Computed properties of BaSrCd4O6 (C2/m)

BaSrCd4O6 was built from SrCa2O3 (P-3m1) by replacing 50% of the Sr by Ba in an ordered pattern, then replacing Ca by Cd.

How was it computed?
PBEsol: plane-wave DFT (Quantum ESPRESSO), gave the structure
G0W0@HSE06: many-body GW (VASP), at the PBEsol geometry
PET-OMat-S: machine-learned potential, relaxed for itself

Computing times, on virtual CPUs of a shared Intel Xeon server
Method | k-points | One run
PBEsol (Quantum ESPRESSO) | 9×6×9 | 3.5 min on 16 CPUs
r2SCAN (VASP) | 9×6×9 | not given
SCAN+rVV10 (VASP) | 9×6×9 | not given
HSE06 (VASP) | 5×3×5 | not given
G0W0@HSE06 (VASP) | 3×2×3 | not given
evGW0@PBEsol (VASP) | 3×2×3 | not given
PET-OMat-S | n/a | under 1 s on 1 CPU
One run is the wall time to compute the 12-atom cell from scratch, at fixed geometry with those k-points, plus any analysis of its bands, orbitals and charges, which differs between methods.

The G0W0@HSE06 gap is rough, as its basis and k-mesh aren't fully converged.

Where are the atoms?
The crystal is monoclinic (C2/m). Its primitive cell in POSCAR format:
BaSrCd4O6
1.0
-3.4998 0 0
0 6.0982 -0.0091
-1.7499 -3.0364 -8.2391
O Cd Ba Sr
6 4 1 1
Direct
0.2481 0.7457 0.5038
0.7519 0.2543 0.4962
0.4031 0.9175 0.1938
0.9084 0.4351 0.1832
0.5969 0.0825 0.8062
0.0916 0.5649 0.8168
0.173 0.1627 0.6539
0.6722 0.6584 0.6555
0.827 0.8373 0.3461
0.3278 0.3416 0.3445
0 0 0
0.5 0.5 0

What is known of its stability?
At 0 K, PET-OMat-S finds no imaginary vibration in a supercell of 48 atoms.

What does the calculation predict?
Property | Method and value
Band gap (eV) | PBEsol gives 0.78, G0W0@HSE06 gives 2.26
Formation energy (eV/atom) | PBEsol gives −1.559
Volume per atom (Å³) | PBEsol gives 14.66, PET-OMat-S gives 15.48
Bulk modulus (GPa) | PET-OMat-S gives 100

In PBEsol the gap is indirect; the valence edge is mainly O p. The self-consistent evGW0@PBEsol in the program VASP gives a band gap of 1.76 eV.